Relaxed structures: ThCoPb

In ThCoPb, every Co atom was replaced by Ni, Ir or Pt. Each began in the structure of ThCoPb, and the atoms and the lattice relaxed within its symmetry.

ThCoPb (P-62m), relaxed in r2SCAN+rVV10:
{"group": "P-62m", "cell": {"a": 7.461, "c": 4.037}, "sites": [["Co", "1b", 0, 0, 0.5], ["Co", "2c", "1/3", "2/3", 0], ["Pb", "3f", 0, 0.2536, 0], ["Th", "3g", 0, 0.5893, 0.5]]}

ThNiPb (P-62m), relaxed in PBEsol:
{"group": "P-62m", "cell": {"a": 7.324, "c": 4.257}, "sites": [["Ni", "1b", 0, 0, 0.5], ["Ni", "2c", "1/3", "2/3", 0], ["Pb", "3f", 0, 0.2597, 0], ["Th", "3g", 0, 0.5954, 0.5]]}

ThNiPb (P-62m), relaxed in r2SCAN+rVV10:
{"group": "P-62m", "cell": {"a": 7.348, "c": 4.303}, "sites": [["Ni", "1b", 0, 0, 0.5], ["Ni", "2c", "1/3", "2/3", 0], ["Pb", "3f", 0, 0.2615, 0], ["Th", "3g", 0, 0.5965, 0.5]]}

ThIrPb (P-62m), relaxed in PBEsol:
{"group": "P-62m", "cell": {"a": 7.622, "c": 4.101}, "sites": [["Ir", "1b", 0, 0, 0.5], ["Ir", "2c", "1/3", "2/3", 0], ["Pb", "3f", 0, 0.2552, 0], ["Th", "3g", 0, 0.5904, 0.5]]}

ThIrPb (P-62m), relaxed in r2SCAN+rVV10:
{"group": "P-62m", "cell": {"a": 7.662, "c": 4.118}, "sites": [["Ir", "1b", 0, 0, 0.5], ["Ir", "2c", "1/3", "2/3", 0], ["Pb", "3f", 0, 0.2551, 0], ["Th", "3g", 0, 0.5908, 0.5]]}

ThPtPb (P-62m), relaxed in PBEsol:
{"group": "P-62m", "cell": {"a": 7.6, "c": 4.299}, "sites": [["Pb", "3f", 0, 0.2586, 0], ["Pt", "1b", 0, 0, 0.5], ["Pt", "2c", "1/3", "2/3", 0], ["Th", "3g", 0, 0.5963, 0.5]]}

ThPtPb (P-62m), relaxed in r2SCAN+rVV10:
{"group": "P-62m", "cell": {"a": 7.616, "c": 4.347}, "sites": [["Pb", "3f", 0, 0.26, 0], ["Pt", "1b", 0, 0, 0.5], ["Pt", "2c", "1/3", "2/3", 0], ["Th", "3g", 0, 0.5971, 0.5]]}

ThPtPb (P-62m), held on the lattice of ThCoPb, relaxed in r2SCAN:
{"group": "P-62m", "cell": {"a": 7.499, "c": 4.051}, "sites": [["Pb", "3f", 0, 0.2577, 0], ["Pt", "1b", 0, 0, 0.5], ["Pt", "2c", "1/3", "2/3", 0], ["Th", "3g", 0, 0.5955, 0.5]]}

ThPtPb (P-62m), held on the lattice of ThCoPb, relaxed in PBEsol:
{"group": "P-62m", "cell": {"a": 7.412, "c": 4.024}, "sites": [["Pb", "3f", 0, 0.2569, 0], ["Pt", "1b", 0, 0, 0.5], ["Pt", "2c", "1/3", "2/3", 0], ["Th", "3g", 0, 0.5947, 0.5]]}

ThPtPb (P-62m), held on the lattice of ThCoPb, relaxed in r2SCAN+rVV10:
{"group": "P-62m", "cell": {"a": 7.461, "c": 4.037}, "sites": [["Pb", "3f", 0, 0.2575, 0], ["Pt", "1b", 0, 0, 0.5], ["Pt", "2c", "1/3", "2/3", 0], ["Th", "3g", 0, 0.5952, 0.5]]}
